Relaxed structures: InGaPAs

One point defect at a time was put into strained InGaPAs: As vacancy; Ga interstitial. The perfect cell has 28 atoms. Its lattice was held, and the atoms relaxed.

InGaPAs (R3m), under +1.5% of biaxial strain in the (0001) plane (on the ordered crystal's own axes), relaxed in LDA (VASP):
{"group": "R3m", "cell": {"a": 4.095, "c": 19.802}, "sites": [["As", "3a", 0, 0, 0.4948], ["Ga", "3a", 0, 0, 0.3724], ["In", "3a", 0, 0, 0.8776], ["P", "3a", 0, 0, 0.0052]]}

A neutral As vacancy in InGaPAs (R3m), under +1.5% of biaxial strain in the (0001) plane (on the ordered crystal's own axes), 28-atom cell, relaxed in LDA (VASP):
{"group": "R3", "cell": {"a": 10.836, "c": 19.802}, "sites": [["As", "9b", 0.0654, 0.2518, 0.7393], ["As", "9b", 0.1393, 0.7274, 0.0753], ["Ga", "3a", 0, 0, 0.2193], ["Ga", "9b", 0.0495, 0.2361, 0.8621], ["Ga", "9b", 0.1392, 0.712, 0.1986], ["In", "3a", 0, 0, 0.6923], ["In", "9b", 0.0585, 0.2439, 0.3637], ["In", "9b", 0.1832, 0.7015, 0.6946], ["P", "3a", 0, 0, 0.5638], ["P", "9b", 0.0476, 0.2388, 0.2332], ["P", "9b", 0.1475, 0.7153, 0.566]]}

A neutral Ga interstitial in InGaPAs (R3m), under +1.5% of biaxial strain in the (0001) plane (on the ordered crystal's own axes), 28-atom cell, relaxed in LDA (VASP):
{"group": "R3", "cell": {"a": 10.836, "c": 19.802}, "sites": [["As", "3a", 0, 0, 0.0769], ["As", "9b", 0.0439, 0.236, 0.7438], ["As", "9b", 0.1458, 0.7136, 0.0774], ["Ga", "3a", 0, 0, 0.2009], ["Ga", "3a", 0, 0, 0.9404], ["Ga", "9b", 0.0509, 0.2479, 0.8657], ["Ga", "9b", 0.1506, 0.7195, 0.1996], ["In", "3a", 0, 0, 0.694], ["In", "9b", 0.0469, 0.2372, 0.3594], ["In", "9b", 0.1355, 0.7156, 0.6957], ["P", "3a", 0, 0, 0.5668], ["P", "9b", 0.0501, 0.2372, 0.2326], ["P", "9b", 0.1365, 0.7175, 0.5654]]}
